Relaxed structures: ZrTiN2

In ZrTiN2, one Ti atom in 8 was replaced by Mn, Hf or Pb. All runs used one cell of 32 atoms, in which the atoms and the lattice relaxed.

Mn substituting for Ti in ZrTiN2 (P4/mmm), 1 in 8, spin-polarized, relaxed in PBEsol (VASP):
{"group": "I4/mmm", "cell": {"a": 8.839, "c": 8.804}, "sites": [["Mn", "2a", 0, 0, 0], ["N", "4d", 0, 0.5, 0.25], ["N", "4e", 0, 0, 0.2555], ["N", "8f", 0.25, 0.25, 0.25], ["N", "8i", 0, 0.2565, 0], ["N", "8j", 0, 0.2491, 0.5], ["Ti", "2b", 0, 0, 0.5], ["Ti", "4c", 0, 0.5, 0], ["Ti", "8h", 0.2468, 0.2468, 0.5], ["Zr", "16n", 0, 0.25, 0.2488]]}

Hf substituting for Ti in ZrTiN2 (P4/mmm), 1 in 8, relaxed in PBEsol (VASP):
{"group": "I4/mmm", "cell": {"a": 8.854, "c": 8.839}, "sites": [["Hf", "2a", 0, 0, 0], ["N", "4d", 0, 0.5, 0.25], ["N", "4e", 0, 0, 0.2511], ["N", "8f", 0.25, 0.25, 0.25], ["N", "8i", 0, 0.2517, 0], ["N", "8j", 0, 0.2496, 0.5], ["Ti", "2b", 0, 0, 0.5], ["Ti", "4c", 0, 0.5, 0], ["Ti", "8h", 0.2448, 0.2448, 0.5], ["Zr", "16n", 0, 0.2519, 0.2518]]}

Pb substituting for Ti in ZrTiN2 (P4/mmm), 1 in 8, relaxed in PBEsol (VASP):
{"group": "I4/mmm", "cell": {"a": 8.941, "c": 8.916}, "sites": [["N", "4d", 0, 0.5, 0.25], ["N", "4e", 0, 0, 0.2703], ["N", "8f", 0.25, 0.25, 0.25], ["N", "8i", 0, 0.2718, 0], ["N", "8j", 0, 0.2481, 0.5], ["Pb", "2a", 0, 0, 0], ["Ti", "2b", 0, 0, 0.5], ["Ti", "4c", 0, 0.5, 0], ["Ti", "8h", 0.2388, 0.2388, 0.5], ["Zr", "16n", 0, 0.2538, 0.2528]]}
